Relaxed structures: PtNiGe2

Biaxial strain was applied to PtNiGe2 in the (001) plane. Positive strain is tensile. Indices refer to the conventional cell of the ordered crystal (Pmc21). The atoms and the rest of the lattice relaxed, so that the only stress is the imposed one.

PtNiGe2 (Pmc21), relaxed in PBE (VASP):
{"group": "Pmc2_1", "cell": {"a": 3.598, "b": 6.061, "c": 5.61}, "sites": [["Ge", "2a", 0, 0.3171, 0.1841], ["Ge", "2b", 0.5, 0.1416, 0.8096], ["Ni", "2a", 0, 0.0525, 0.505], ["Pt", "2b", 0.5, 0.4326, 0.5013]]}

PtNiGe2 (Pmc21), relaxed in PBEsol (CP2K):
{"group": "Pmc2_1", "cell": {"a": 3.593, "b": 6.003, "c": 5.576}, "sites": [["Ge", "2a", 0, 0.3193, 0.1845], ["Ge", "2b", 0.5, 0.1397, 0.8094], ["Ni", "2a", 0, 0.0545, 0.5057], ["Pt", "2b", 0.5, 0.4319, 0.5004]]}

PtNiGe2 (Pmc21), +1.2% biaxial strain in the (001) plane, relaxed in PBE (VASP):
{"group": "Pmc2_1", "cell": {"a": 3.641, "b": 6.133, "c": 5.545}, "sites": [["Ge", "2a", 0, 0.3179, 0.1852], ["Ge", "2b", 0.5, 0.1404, 0.8078], ["Ni", "2a", 0, 0.0504, 0.5045], ["Pt", "2b", 0.5, 0.4343, 0.5026]]}

PtNiGe2 (Pmc21), +1.2% biaxial strain in the (001) plane, relaxed in PBEsol (CP2K):
{"group": "Pmc2_1", "cell": {"a": 3.636, "b": 6.075, "c": 5.507}, "sites": [["Ge", "2a", 0, 0.3201, 0.1855], ["Ge", "2b", 0.5, 0.1385, 0.8076], ["Ni", "2a", 0, 0.0528, 0.5051], ["Pt", "2b", 0.5, 0.434, 0.5018]]}

PtNiGe2 (Pmc21), +2.4% biaxial strain in the (001) plane, relaxed in PBE (VASP):
{"group": "Pmc2_1", "cell": {"a": 3.684, "b": 6.206, "c": 5.472}, "sites": [["Ge", "2a", 0, 0.3188, 0.1867], ["Ge", "2b", 0.5, 0.1393, 0.8056], ["Ni", "2a", 0, 0.0473, 0.5042], ["Pt", "2b", 0.5, 0.4364, 0.5035]]}

PtNiGe2 (Pmc21), +2.4% biaxial strain in the (001) plane, relaxed in PBEsol (CP2K):
{"group": "Pmc2_1", "cell": {"a": 3.68, "b": 6.147, "c": 5.428}, "sites": [["Ge", "2a", 0, 0.3208, 0.1872], ["Ge", "2b", 0.5, 0.1375, 0.8052], ["Ni", "2a", 0, 0.0492, 0.5048], ["Pt", "2b", 0.5, 0.4366, 0.5028]]}

PtNiGe2 (Pmc21), +3.6% biaxial strain in the (001) plane, relaxed in PBE (VASP):
{"group": "Pmc2_1", "cell": {"a": 3.727, "b": 6.279, "c": 5.397}, "sites": [["Ge", "2a", 0, 0.3196, 0.1891], ["Ge", "2b", 0.5, 0.1383, 0.8026], ["Ni", "2a", 0, 0.043, 0.5041], ["Pt", "2b", 0.5, 0.4386, 0.5042]]}

PtNiGe2 (Pmc21), +3.6% biaxial strain in the (001) plane, relaxed in PBEsol (CP2K):
{"group": "Pmc2_1", "cell": {"a": 3.723, "b": 6.219, "c": 5.355}, "sites": [["Ge", "2a", 0, 0.3211, 0.1895], ["Ge", "2b", 0.5, 0.1368, 0.802], ["Ni", "2a", 0, 0.0451, 0.5051], ["Pt", "2b", 0.5, 0.4392, 0.5034]]}

PtNiGe2 (Pmc21), +3.6% biaxial strain in the (001) plane, other dimensions held, relaxed in PBE (VASP):
{"group": "Pmc2_1", "cell": {"a": 3.727, "b": 6.279, "c": 5.61}, "sites": [["Ge", "2a", 0, 0.3202, 0.1912], ["Ge", "2b", 0.5, 0.1411, 0.8018], ["Ni", "2a", 0, 0.0441, 0.5008], ["Pt", "2b", 0.5, 0.4378, 0.5063]]}

PtNiGe2 (Pmc21), +3.6% biaxial strain in the (001) plane, other dimensions held, relaxed in PBEsol (CP2K):
{"group": "Pmc2_1", "cell": {"a": 3.723, "b": 6.219, "c": 5.576}, "sites": [["Ge", "2a", 0, 0.3222, 0.1919], ["Ge", "2b", 0.5, 0.1396, 0.8014], ["Ni", "2a", 0, 0.0463, 0.502], ["Pt", "2b", 0.5, 0.438, 0.5048]]}
